BiNb2Ge2Sb (P4mm)

The starting structure is that of TiGeSb (P4/nmm), with half of the Sb replaced by Bi and Ti replaced by Nb in one ordered arrangement.

Method
We optimised the atoms and lattice with plane-wave PBEsol in VASP, keeping the symmetry. For comparison we relaxed it with the machine-learned potential PET-MAD-S 1.6.

Computing times, on virtual CPUs of a shared server
Method | k-points | One run
PBEsol (VASP) | 10×10×5 | 3.5 min on 2 CPUs
PET-MAD-S 1.6 | n/a | under 1 s on 1 CPU
One run is the wall time to compute the 6-atom cell from scratch, at fixed geometry with those k-points, plus any analysis of its bands, orbitals and charges, which differs between methods.

The density of states is a broadened average over interpolated bands, and can be 20% or more from the value at the Fermi level itself.

Properties
Property | Method and value
Formation energy (eV/atom) | PBEsol gives −0.299, PET-MAD-S 1.6 gives −0.259
Volume per atom (Å³) | PBEsol gives 19.28, PET-MAD-S 1.6 gives 19.78
Bulk modulus (GPa) | PET-MAD-S 1.6 gives 109
Density of states at E_F (states/eV per atom) | PBEsol gives 0.28

It has no band gap in PBEsol, and the states at the Fermi level are mainly Nb d.

Stability
At 0 K, PET-MAD-S 1.6 finds no imaginary vibration in a supercell of 24 atoms.

Structure
The crystal is tetragonal (P4mm). Its primitive cell in POSCAR format:
BiNb2Ge2Sb
1.0
0 0 3.7371
-3.7371 0 0
0 -8.2823 0
Ge Nb Sb Bi
2 2 1 1
Direct
0 0.5 0.9994
0.5 0 0.9994
0 0 0.7577
0.5 0.5 0.2391
0.5 0.5 0.6197
0 0 0.3847